Tb2Fe2Zn3Sb (Cmcm)

The starting structure is that of Pr2Zn5Sn (Cmcm), with Pr replaced by Tb, the Zn on one of its sites replaced by Fe, and Sn replaced by Sb.

VASP relaxed the atoms and the lattice in PBE, with PBE PAW potentials (Fe_pv, Zn, Sb, Tb_3), a 520 eV cutoff, Gaussian smearing of 0.1 eV and 6×6×3 k-points along the computed cell's own vectors. The spins are collinear and spin–orbit coupling is left out, so no moment has an orbital part. An atom's moment is the part within a sphere round it, so the atoms' moments needn't add up to the cell's. In a test, such moments on V to Ni lay typically 0.2 to 0.4 μB from measured ordered moments. In a test, a search of spin orders like the one below ended with antiparallel spins for three in four known antiferromagnets, and with parallel ones for seven in eight ferromagnets.

Computing times, on virtual CPUs of a shared Intel Xeon server
Method | k-points | Work | Runs | Total CPU time
PBE (VASP) | 6×6×3 | 1 cell of 16 atoms, relaxed | 8 | 8.1 h
A total includes any relaxation, mostly from another method's geometry, and further runs for band edges, spin states, other properties or references, whose cells and meshes can differ.

The 4f electrons of Tb are frozen in the core, as in Tb³⁺, so no computed moment includes theirs. By Hund's rules the free ion has 9 μB, from spin and orbit together, and a crystal's field can lower that. The PBE formation energy is against the pure elements, each relaxed by the same method, and has no fitted corrections. In a test on known compounds, such values lay typically 0.05 eV per atom from measured enthalpies, and over 0.18 in one case of ten. It doesn't show whether the crystal is stable against other compounds.

The crystal is orthorhombic (Cmcm). Its 16-atom cell in JSON:
{"lattice_angstrom": [[2.1641, -8.0186, 0.0], [2.1641, 8.0186, 0.0], [0.0, 0.0, 8.7872]], "species": ["Fe", "Fe", "Fe", "Fe", "Zn", "Zn", "Zn", "Zn", "Zn", "Zn", "Sb", "Sb", "Tb", "Tb", "Tb", "Tb"], "fractional": [[0.6695, 0.3305, 0.9762], [0.3305, 0.6695, 0.0238], [0.6695, 0.3305, 0.5238], [0.3305, 0.6695, 0.4762], [0.821, 0.179, 0.8956], [0.179, 0.821, 0.1044], [0.821, 0.179, 0.6044], [0.179, 0.821, 0.3956], [0.3931, 0.6069, 0.75], [0.6069, 0.3931, 0.25], [0.5623, 0.4377, 0.75], [0.4377, 0.5623, 0.25], [0.2049, 0.7951, 0.75], [0.7951, 0.2049, 0.25], [0.0, 0.0, 0.0], [0.0, 0.0, 0.5]]}

Spin moments in μB, without the 4f electrons of Tb, in the same order of atoms:
PBE: 2.14 2.14 −2.14 −2.14 −0.05 −0.05 0.05 0.05 0.00 0.00 0.00 0.00 0.00 0.00 −0.15 0.15

Net spin moment of the 16-atom cell, without the 4f electrons of Tb: PBE gives 0.00 μB
Formation energy: PBE gives −0.262 eV/atom
Volume: PBE gives 19.06 Å³ per atom

In PBE the state given has antiparallel spins that cancel, and no gap or one of under 0.1 eV. Its spins started with sizes of 3 μB on Fe. The crystal was first relaxed from a start with parallel spins, and two other patterns of signs were then tried at that geometry. The lower lay 29 meV per atom of Fe below the first state, so it was relaxed in its turn and is the one given. The first had parallel spins, with a net moment of 6.92 μB for this cell. An order that wasn't tried may lie lower. The relaxation kept the symmetry of the atoms and their starting spins. Any distortions of under 0.02 Å were then averaged out.